Relaxed structures: MgV4Co5

In MgV4Co5, every V atom was replaced by Sc or Hf. Each began in the structure of MgV4Co5, and the atoms and the lattice relaxed within its symmetry.

MgV4Co5 (P4/mmm), spin-polarized, relaxed in r2SCAN (VASP):
{"group": "P4/mmm", "cell": {"a": 2.896, "c": 14.757}, "sites": [["Co", "1d", 0.5, 0.5, 0.5], ["Co", "2h", 0.5, 0.5, 0.1215], ["Co", "2h", 0.5, 0.5, 0.3055], ["Mg", "1a", 0, 0, 0], ["V", "2g", 0, 0, 0.2049], ["V", "2g", 0, 0, 0.4022]]}

MgSc4Co5 (P4/mmm), relaxed in PBEsol (VASP):
{"group": "P4/mmm", "cell": {"a": 3.065, "c": 15.177}, "sites": [["Co", "1d", 0.5, 0.5, 0.5], ["Co", "2h", 0.5, 0.5, 0.1], ["Co", "2h", 0.5, 0.5, 0.2988], ["Mg", "1a", 0, 0, 0], ["Sc", "2g", 0, 0, 0.195], ["Sc", "2g", 0, 0, 0.3983]]}

MgHf4Co5 (P4/mmm), relaxed in PBEsol (VASP):
{"group": "P4/mmm", "cell": {"a": 3.095, "c": 15.38}, "sites": [["Co", "1d", 0.5, 0.5, 0.5], ["Co", "2h", 0.5, 0.5, 0.1066], ["Co", "2h", 0.5, 0.5, 0.2995], ["Hf", "2g", 0, 0, 0.1944], ["Hf", "2g", 0, 0, 0.3986], ["Mg", "1a", 0, 0, 0]]}

MgSc4Co5 (P4/mmm), held on the lattice of MgV4Co5, relaxed in r2SCAN (VASP):
{"group": "P4/mmm", "cell": {"a": 2.896, "c": 14.756}, "sites": [["Co", "1d", 0.5, 0.5, 0.5], ["Co", "2h", 0.5, 0.5, 0.0951], ["Co", "2h", 0.5, 0.5, 0.2967], ["Mg", "1a", 0, 0, 0], ["Sc", "2g", 0, 0, 0.1927], ["Sc", "2g", 0, 0, 0.3975]]}

MgSc4Co5 (P4/mmm), held on the lattice of MgV4Co5, relaxed in PBEsol (VASP):
{"group": "P4/mmm", "cell": {"a": 2.863, "c": 14.704}, "sites": [["Co", "1d", 0.5, 0.5, 0.5], ["Co", "2h", 0.5, 0.5, 0.0969], ["Co", "2h", 0.5, 0.5, 0.2972], ["Mg", "1a", 0, 0, 0], ["Sc", "2g", 0, 0, 0.1936], ["Sc", "2g", 0, 0, 0.3978]]}
